Computed properties of Ca4Mg4SeSTe6 (Pm)

Ca4Mg4SeSTe6 was derived from Mg4STe3 (Pmn21) by replacing 50% of the S by Se in an ordered pattern, then replacing 50% of the Mg by Ca in an ordered pattern.

How was it computed?
Our DFT code relaxed the cell in r2SCAN, with our DFT code's soft PAW datasets, plane waves to 500 eV, Gaussian smearing of 0.02 eV. That geometry also served for the hybrid HSE06 (VASP). A copy was also relaxed with PBEsol (our DFT code).

Computing times, on virtual CPUs of a shared AMD EPYC server
Method | k-points | One run
r2SCAN (our DFT code) | 3×4×4 | 2.2 min on 2 CPUs
PBEsol (our DFT code) | 3×4×4 | 2.2 min on 1 CPU
r2SCAN+D3(BJ) (VASP) | 3×4×4 | not given
TASK (VASP) | 3×4×4 | not given
HSE06 (VASP) | 2×2×2 | not given
DD-RSH-CAM (VASP) | 2×2×2 | not given
One run is the wall time to compute the 16-atom cell from scratch, at fixed geometry with those k-points, plus any analysis of its bands, orbitals and charges, which differs between methods. One run of DD-RSH-CAM (VASP) leaves out the run for its permittivity.

The cell's proportions changed by 29% as it relaxed. Spin-orbit coupling is left out of the properties listed below, though the crystal holds Te. The formation energy's elemental references include the S8 molecule.

Where are the atoms?
The crystal is monoclinic, Pm (No. 6), with a = 6.478 Å, b = 9.744 Å, c = 8.670 Å, β = 90.2°. Its sites are Mg 1a (0.012, 0, 0.142), 1b (0.519, 1/2, 0.869), 1a (0.482, 0, 0.834), 1b (0.967, 1/2, 0.164); Ca 2c (0.060, 0.241, 0.674), 2c (0.558, 0.267, 0.321); Se 1a (0.083, 0, 0.851); S 1b (0.590, 1/2, 0.149); Te 1a (0.575, 0, 0.143), 1b (0.081, 1/2, 0.863), 2c (0.066, 0.251, 0.315), 2c (0.567, 0.254, 0.683).

What does the calculation predict?
Property | r2SCAN | HSE06 | PBEsol
Band gap (eV) | 2.44 | 2.67 | 1.74
Formation energy (eV/atom) | −1.489 | n/a | −1.243
Volume per atom (Å³) | 34.20 | n/a | 33.04
Mean static permittivity | 8.6 | n/a | n/a

In r2SCAN the gap is direct; the valence edge is mainly Te p. TASK in the program VASP disagrees on the band gap, giving 3.85 eV.

What is known of its stability?
At 0 K, r2SCAN finds no imaginary vibration at the zone centre, though PBEsol finds almost no stiffness against one strain.